Relaxed structures: HfTa2Nb3N6

In HfTa2Nb3N6, one N atom in 24 (next to 6 Nb) was replaced by C, O or S. All runs used one cell of 48 atoms, in which the atoms and the lattice relaxed.

HfTa2Nb3N6 (P-6m2), relaxed in PBEsol:
{"group": "P-6m2", "cell": {"a": 2.976, "c": 16.553}, "sites": [["Hf", "1f", "2/3", "1/3", 0.5], ["N", "2h", "1/3", "2/3", 0.0832], ["N", "2h", "1/3", "2/3", 0.2498], ["N", "2h", "1/3", "2/3", 0.413], ["Nb", "1a", 0, 0, 0], ["Nb", "2i", "2/3", "1/3", 0.1659], ["Ta", "2g", 0, 0, 0.3329]]}

HfTa2Nb3N6 (P-6m2), relaxed in HSE06:
{"group": "P-6m2", "cell": {"a": 2.974, "c": 16.641}, "sites": [["Hf", "1d", "1/3", "2/3", 0.5], ["N", "2i", "2/3", "1/3", 0.0834], ["N", "2i", "2/3", "1/3", 0.2499], ["N", "2i", "2/3", "1/3", 0.4131], ["Nb", "1a", 0, 0, 0], ["Nb", "2h", "1/3", "2/3", 0.166], ["Ta", "2g", 0, 0, 0.3331]]}

HfTa2Nb3N6 (P-6m2), relaxed in HISS:
{"group": "P-6m2", "cell": {"a": 2.963, "c": 16.633}, "sites": [["Hf", "1d", "1/3", "2/3", 0.5], ["N", "2i", "2/3", "1/3", 0.0834], ["N", "2i", "2/3", "1/3", 0.25], ["N", "2i", "2/3", "1/3", 0.4132], ["Nb", "1a", 0, 0, 0], ["Nb", "2h", "1/3", "2/3", 0.1661], ["Ta", "2g", 0, 0, 0.3332]]}

C substituting for N (next to 6 Nb) in HfTa2Nb3N6 (P-6m2), 1 in 24, relaxed in r2SCAN:
{"group": "P3m1", "cell": {"a": 5.983, "c": 16.708}, "sites": [["C", "1a", 0, 0, 0.0835], ["Hf", "1b", "1/3", "2/3", 0.4999], ["Hf", "3d", 0.3333, 0.1667, 0.4998], ["N", "1a", 0, 0, 0.2509], ["N", "1a", 0, 0, 0.4133], ["N", "1a", 0, 0, 0.5867], ["N", "1a", 0, 0, 0.7495], ["N", "1a", 0, 0, 0.9161], ["N", "3d", 0, 0.5, 0.5867], ["N", "3d", 0.0002, 0.5001, 0.7496], ["N", "3d", 0.0013, 0.5006, 0.2508], ["N", "3d", 0.5, 0.0001, 0.0835], ["N", "3d", 0.5001, 0.0002, 0.4132], ["N", "3d", 0.5006, 0.0013, 0.9162], ["Nb", "1b", "1/3", "2/3", 0.1664], ["Nb", "1b", "1/3", "2/3", 0.8343], ["Nb", "1c", "2/3", "1/3", 0.9999], ["Nb", "3d", 0.1662, 0.3324, 0.0008], ["Nb", "3d", 0.3325, 0.1662, 0.1655], ["Nb", "3d", 0.3336, 0.1668, 0.8339], ["Ta", "1c", "2/3", "1/3", 0.3328], ["Ta", "1c", "2/3", "1/3", 0.6668], ["Ta", "3d", 0.1667, 0.3334, 0.6668], ["Ta", "3d", 0.1668, 0.3336, 0.3331]]}

C substituting for N (next to 6 Nb) in HfTa2Nb3N6 (P-6m2), 1 in 24, relaxed in PBEsol:
{"group": "P3m1", "cell": {"a": 5.962, "c": 16.521}, "sites": [["C", "1a", 0, 0, 0.0832], ["Hf", "1b", "1/3", "2/3", 0.5], ["Hf", "3d", 0.3334, 0.1667, 0.4999], ["N", "1a", 0, 0, 0.2502], ["N", "1a", 0, 0, 0.413], ["N", "1a", 0, 0, 0.587], ["N", "1a", 0, 0, 0.7502], ["N", "1a", 0, 0, 0.9164], ["N", "3d", 0.0002, 0.5001, 0.7503], ["N", "3d", 0.0013, 0.5007, 0.25], ["N", "3d", 0.5, 0, 0.587], ["N", "3d", 0.5, 0.0001, 0.0832], ["N", "3d", 0.5001, 0.0002, 0.4129], ["N", "3d", 0.5007, 0.0013, 0.9165], ["Nb", "1b", "1/3", "2/3", 0.1658], ["Nb", "1b", "1/3", "2/3", 0.8346], ["Nb", "1c", "2/3", "1/3", 0], ["Nb", "3d", 0.1664, 0.3327, 0.0007], ["Nb", "3d", 0.3328, 0.1664, 0.1652], ["Nb", "3d", 0.3335, 0.1667, 0.8343], ["Ta", "1c", "2/3", "1/3", 0.3324], ["Ta", "1c", "2/3", "1/3", 0.6672], ["Ta", "3d", 0.1667, 0.3334, 0.6672], ["Ta", "3d", 0.1668, 0.3335, 0.3327]]}

C substituting for N (next to 6 Nb) in HfTa2Nb3N6 (P-6m2), 1 in 24, relaxed in HSE06:
{"group": "P3m1", "cell": {"a": 5.959, "c": 16.613}, "sites": [["C", "1a", 0, 0, 0.0834], ["Hf", "1b", "1/3", "2/3", 0.4998], ["Hf", "3d", 0.3334, 0.1667, 0.4998], ["N", "1a", 0, 0, 0.2504], ["N", "1a", 0, 0, 0.413], ["N", "1a", 0, 0, 0.5869], ["N", "1a", 0, 0, 0.7501], ["N", "1a", 0, 0, 0.9162], ["N", "3d", 0, 0.5, 0.5869], ["N", "3d", 0.0002, 0.5001, 0.7502], ["N", "3d", 0.0013, 0.5006, 0.2503], ["N", "3d", 0.5, 0.0001, 0.0834], ["N", "3d", 0.5001, 0.0002, 0.4129], ["N", "3d", 0.5006, 0.0013, 0.9163], ["Nb", "1b", "1/3", "2/3", 0.1662], ["Nb", "1b", "1/3", "2/3", 0.8345], ["Nb", "1c", "2/3", "1/3", 0.9999], ["Nb", "3d", 0.1663, 0.3325, 0.0008], ["Nb", "3d", 0.3325, 0.1663, 0.1653], ["Nb", "3d", 0.3336, 0.1668, 0.8342], ["Ta", "1c", "2/3", "1/3", 0.3326], ["Ta", "1c", "2/3", "1/3", 0.6671], ["Ta", "3d", 0.1667, 0.3334, 0.667], ["Ta", "3d", 0.1668, 0.3336, 0.3329]]}

C substituting for N (next to 6 Nb) in HfTa2Nb3N6 (P-6m2), 1 in 24, relaxed in HISS:
{"group": "P3m1", "cell": {"a": 5.939, "c": 16.588}, "sites": [["C", "1a", 0, 0, 0.0835], ["Hf", "1b", "1/3", "2/3", 0.4997], ["Hf", "3d", 0.3334, 0.1667, 0.4998], ["N", "1a", 0, 0, 0.2507], ["N", "1a", 0, 0, 0.4132], ["N", "1a", 0, 0, 0.5867], ["N", "1a", 0, 0, 0.7498], ["N", "1a", 0, 0, 0.9161], ["N", "3d", 0.0001, 0.5, 0.5867], ["N", "3d", 0.0002, 0.5001, 0.75], ["N", "3d", 0.0013, 0.5006, 0.2506], ["N", "3d", 0.5, 0, 0.0835], ["N", "3d", 0.5001, 0.0002, 0.4131], ["N", "3d", 0.5007, 0.0013, 0.9161], ["Nb", "1b", "1/3", "2/3", 0.1664], ["Nb", "1b", "1/3", "2/3", 0.8343], ["Nb", "1c", "2/3", "1/3", 0.9999], ["Nb", "3d", 0.1662, 0.3323, 0.0009], ["Nb", "3d", 0.3324, 0.1662, 0.1655], ["Nb", "3d", 0.3335, 0.1668, 0.8341], ["Ta", "1c", "2/3", "1/3", 0.3327], ["Ta", "1c", "2/3", "1/3", 0.6669], ["Ta", "3d", 0.1667, 0.3334, 0.6668], ["Ta", "3d", 0.1668, 0.3336, 0.333]]}

O substituting for N (next to 6 Nb) in HfTa2Nb3N6 (P-6m2), 1 in 24, relaxed in r2SCAN:
{"group": "P3m1", "cell": {"a": 5.967, "c": 16.8}, "sites": [["Hf", "1b", "1/3", "2/3", 0.5003], ["Hf", "3d", 0.3333, 0.1667, 0.5003], ["N", "1a", 0, 0, 0.2503], ["N", "1a", 0, 0, 0.4135], ["N", "1a", 0, 0, 0.5868], ["N", "1a", 0, 0, 0.7493], ["N", "1a", 0, 0, 0.9168], ["N", "3d", 0, 0.5, 0.4136], ["N", "3d", 0, 0.5, 0.5868], ["N", "3d", 0, 0.5, 0.0833], ["N", "3d", 0.0002, 0.5001, 0.9164], ["N", "3d", 0.5, 0, 0.7493], ["N", "3d", 0.5001, 0.0002, 0.2507], ["Nb", "1b", "1/3", "2/3", 0.1661], ["Nb", "1b", "1/3", "2/3", 0.8331], ["Nb", "1c", "2/3", "1/3", 0.0001], ["Nb", "3d", 0.1687, 0.3373, 0.9984], ["Nb", "3d", 0.3331, 0.1666, 0.8331], ["Nb", "3d", 0.3375, 0.1687, 0.1678], ["O", "1a", 0, 0, 0.0832], ["Ta", "1c", "2/3", "1/3", 0.334], ["Ta", "1c", "2/3", "1/3", 0.6665], ["Ta", "3d", 0.1666, 0.3331, 0.3339], ["Ta", "3d", 0.1667, 0.3333, 0.6665]]}

O substituting for N (next to 6 Nb) in HfTa2Nb3N6 (P-6m2), 1 in 24, relaxed in PBEsol:
{"group": "P3m1", "cell": {"a": 5.947, "c": 16.606}, "sites": [["Hf", "1b", "1/3", "2/3", 0.5003], ["Hf", "3d", 0.3333, 0.1667, 0.5003], ["N", "1a", 0, 0, 0.2496], ["N", "1a", 0, 0, 0.4133], ["N", "1a", 0, 0, 0.587], ["N", "1a", 0, 0, 0.7498], ["N", "1a", 0, 0, 0.9172], ["N", "3d", 0, 0.5, 0.4133], ["N", "3d", 0, 0.5, 0.9166], ["N", "3d", 0, 0.5, 0.587], ["N", "3d", 0.0001, 0.5, 0.083], ["N", "3d", 0.5, 0, 0.2502], ["N", "3d", 0.5, 0, 0.7499], ["Nb", "1b", "1/3", "2/3", 0.1658], ["Nb", "1b", "1/3", "2/3", 0.8335], ["Nb", "1c", "2/3", "1/3", 0.0001], ["Nb", "3d", 0.1686, 0.3373, 0.9984], ["Nb", "3d", 0.3331, 0.1666, 0.8335], ["Nb", "3d", 0.3375, 0.1687, 0.1674], ["O", "1a", 0, 0, 0.0829], ["Ta", "1c", "2/3", "1/3", 0.3335], ["Ta", "1c", "2/3", "1/3", 0.6669], ["Ta", "3d", 0.1666, 0.3331, 0.3335], ["Ta", "3d", 0.1667, 0.3333, 0.6669]]}

O substituting for N (next to 6 Nb) in HfTa2Nb3N6 (P-6m2), 1 in 24, relaxed in HSE06:
{"group": "P3m1", "cell": {"a": 5.944, "c": 16.696}, "sites": [["Hf", "1b", "1/3", "2/3", 0.5003], ["Hf", "3d", 0.3333, 0.1667, 0.5003], ["N", "1a", 0, 0, 0.2494], ["N", "1a", 0, 0, 0.4132], ["N", "1a", 0, 0, 0.5871], ["N", "1a", 0, 0, 0.7502], ["N", "1a", 0, 0, 0.9171], ["N", "3d", 0, 0.5, 0.4132], ["N", "3d", 0, 0.5, 0.5871], ["N", "3d", 0.0001, 0.5, 0.0831], ["N", "3d", 0.0003, 0.5001, 0.9166], ["N", "3d", 0.5, 0, 0.7502], ["N", "3d", 0.5001, 0.0002, 0.2498], ["Nb", "1b", "1/3", "2/3", 0.1657], ["Nb", "1b", "1/3", "2/3", 0.8335], ["Nb", "1c", "2/3", "1/3", 0.0001], ["Nb", "3d", 0.1687, 0.3373, 0.9984], ["Nb", "3d", 0.3331, 0.1666, 0.8336], ["Nb", "3d", 0.3374, 0.1687, 0.1673], ["O", "1a", 0, 0, 0.0831], ["Ta", "1c", "2/3", "1/3", 0.3335], ["Ta", "1c", "2/3", "1/3", 0.6669], ["Ta", "3d", 0.1666, 0.3331, 0.3334], ["Ta", "3d", 0.1667, 0.3333, 0.6669]]}

O substituting for N (next to 6 Nb) in HfTa2Nb3N6 (P-6m2), 1 in 24, relaxed in HISS:
{"group": "P3m1", "cell": {"a": 5.924, "c": 16.672}, "sites": [["Hf", "1b", "1/3", "2/3", 0.5003], ["Hf", "3d", 0.3333, 0.1667, 0.5003], ["N", "1a", 0, 0, 0.2495], ["N", "1a", 0, 0, 0.4132], ["N", "1a", 0, 0, 0.5871], ["N", "1a", 0, 0, 0.75], ["N", "1a", 0, 0, 0.917], ["N", "3d", 0, 0.5, 0.5871], ["N", "3d", 0, 0.5, 0.4133], ["N", "3d", 0.0001, 0.5, 0.0832], ["N", "3d", 0.0003, 0.5002, 0.9165], ["N", "3d", 0.5, 0.0001, 0.75], ["N", "3d", 0.5001, 0.0003, 0.2499], ["Nb", "1b", "1/3", "2/3", 0.1658], ["Nb", "1b", "1/3", "2/3", 0.8334], ["Nb", "1c", "2/3", "1/3", 0], ["Nb", "3d", 0.1687, 0.3373, 0.9984], ["Nb", "3d", 0.3331, 0.1666, 0.8335], ["Nb", "3d", 0.3374, 0.1687, 0.1674], ["O", "1a", 0, 0, 0.0832], ["Ta", "1c", "2/3", "1/3", 0.3336], ["Ta", "1c", "2/3", "1/3", 0.6669], ["Ta", "3d", 0.1666, 0.3332, 0.3335], ["Ta", "3d", 0.1667, 0.3333, 0.6669]]}

S substituting for N (next to 6 Nb) in HfTa2Nb3N6 (P-6m2), 1 in 24, relaxed in r2SCAN:
{"group": "P3m1", "cell": {"a": 6.003, "c": 16.894}, "sites": [["Hf", "1b", "1/3", "2/3", 0.501], ["Hf", "3d", 0.3333, 0.1667, 0.501], ["N", "1a", 0, 0, 0.2548], ["N", "1a", 0, 0, 0.4152], ["N", "1a", 0, 0, 0.5867], ["N", "1a", 0, 0, 0.7476], ["N", "1a", 0, 0, 0.9123], ["N", "3d", 0, 0.5, 0.5867], ["N", "3d", 0.0002, 0.5001, 0.7478], ["N", "3d", 0.0042, 0.5021, 0.2537], ["N", "3d", 0.5, 0.0001, 0.0833], ["N", "3d", 0.5001, 0.0003, 0.415], ["N", "3d", 0.5021, 0.0041, 0.9136], ["Nb", "1b", "1/3", "2/3", 0.1665], ["Nb", "1b", "1/3", "2/3", 0.8311], ["Nb", "1c", "2/3", "1/3", 0.9997], ["Nb", "3d", 0.1733, 0.3466, 0.9941], ["Nb", "3d", 0.333, 0.1665, 0.831], ["Nb", "3d", 0.3468, 0.1734, 0.1721], ["S", "1a", 0, 0, 0.0831], ["Ta", "1c", "2/3", "1/3", 0.336], ["Ta", "1c", "2/3", "1/3", 0.6657], ["Ta", "3d", 0.1665, 0.333, 0.3361], ["Ta", "3d", 0.1667, 0.3333, 0.6657]]}

S substituting for N (next to 6 Nb) in HfTa2Nb3N6 (P-6m2), 1 in 24, relaxed in PBEsol:
{"group": "P3m1", "cell": {"a": 5.984, "c": 16.689}, "sites": [["Hf", "1b", "1/3", "2/3", 0.501], ["Hf", "3d", 0.3333, 0.1667, 0.501], ["N", "1a", 0, 0, 0.254], ["N", "1a", 0, 0, 0.415], ["N", "1a", 0, 0, 0.5869], ["N", "1a", 0, 0, 0.7482], ["N", "1a", 0, 0, 0.9126], ["N", "3d", 0.0003, 0.5002, 0.7484], ["N", "3d", 0.0053, 0.5026, 0.2531], ["N", "3d", 0.5, 0, 0.5869], ["N", "3d", 0.5001, 0.0001, 0.0831], ["N", "3d", 0.5002, 0.0004, 0.4148], ["N", "3d", 0.5027, 0.0053, 0.9137], ["Nb", "1b", "1/3", "2/3", 0.166], ["Nb", "1b", "1/3", "2/3", 0.8317], ["Nb", "1c", "2/3", "1/3", 0.9998], ["Nb", "3d", 0.1735, 0.3469, 0.9941], ["Nb", "3d", 0.333, 0.1665, 0.8313], ["Nb", "3d", 0.3471, 0.1736, 0.1718], ["S", "1a", 0, 0, 0.0829], ["Ta", "1c", "2/3", "1/3", 0.3354], ["Ta", "1c", "2/3", "1/3", 0.6661], ["Ta", "3d", 0.1665, 0.3331, 0.3357], ["Ta", "3d", 0.1667, 0.3334, 0.6662]]}

S substituting for N (next to 6 Nb) in HfTa2Nb3N6 (P-6m2), 1 in 24, relaxed in HSE06:
{"group": "P3m1", "cell": {"a": 5.978, "c": 16.796}, "sites": [["Hf", "1b", "1/3", "2/3", 0.501], ["Hf", "3d", 0.3333, 0.1667, 0.501], ["N", "1a", 0, 0, 0.2538], ["N", "1a", 0, 0, 0.4148], ["N", "1a", 0, 0, 0.5871], ["N", "1a", 0, 0, 0.7485], ["N", "1a", 0, 0, 0.9126], ["N", "3d", 0, 0.5, 0.5871], ["N", "3d", 0.0002, 0.5001, 0.7487], ["N", "3d", 0.0042, 0.5021, 0.2527], ["N", "3d", 0.5, 0.0001, 0.0831], ["N", "3d", 0.5001, 0.0002, 0.4146], ["N", "3d", 0.5021, 0.0042, 0.9139], ["Nb", "1b", "1/3", "2/3", 0.1661], ["Nb", "1b", "1/3", "2/3", 0.8315], ["Nb", "1c", "2/3", "1/3", 0.9997], ["Nb", "3d", 0.1733, 0.3467, 0.9942], ["Nb", "3d", 0.3331, 0.1665, 0.8314], ["Nb", "3d", 0.3467, 0.1733, 0.1717], ["S", "1a", 0, 0, 0.0829], ["Ta", "1c", "2/3", "1/3", 0.3355], ["Ta", "1c", "2/3", "1/3", 0.6661], ["Ta", "3d", 0.1665, 0.333, 0.3356], ["Ta", "3d", 0.1667, 0.3333, 0.6662]]}

S substituting for N (next to 6 Nb) in HfTa2Nb3N6 (P-6m2), 1 in 24, relaxed in HISS:
{"group": "P3m1", "cell": {"a": 5.957, "c": 16.778}, "sites": [["Hf", "1b", "1/3", "2/3", 0.501], ["Hf", "3d", 0.3333, 0.1667, 0.501], ["N", "1a", 0, 0, 0.2539], ["N", "1a", 0, 0, 0.4149], ["N", "1a", 0, 0, 0.587], ["N", "1a", 0, 0, 0.7485], ["N", "1a", 0, 0, 0.9125], ["N", "3d", 0, 0.5, 0.587], ["N", "3d", 0.0001, 0.5001, 0.7487], ["N", "3d", 0.0039, 0.5019, 0.2527], ["N", "3d", 0.5, 0, 0.0832], ["N", "3d", 0.5001, 0.0002, 0.4147], ["N", "3d", 0.5019, 0.0038, 0.9139], ["Nb", "1b", "1/3", "2/3", 0.1662], ["Nb", "1b", "1/3", "2/3", 0.8314], ["Nb", "1c", "2/3", "1/3", 0.9997], ["Nb", "3d", 0.1732, 0.3464, 0.9942], ["Nb", "3d", 0.3331, 0.1665, 0.8314], ["Nb", "3d", 0.3464, 0.1732, 0.1717], ["S", "1a", 0, 0, 0.0829], ["Ta", "1c", "2/3", "1/3", 0.3356], ["Ta", "1c", "2/3", "1/3", 0.6661], ["Ta", "3d", 0.1665, 0.333, 0.3356], ["Ta", "3d", 0.1667, 0.3333, 0.6661]]}
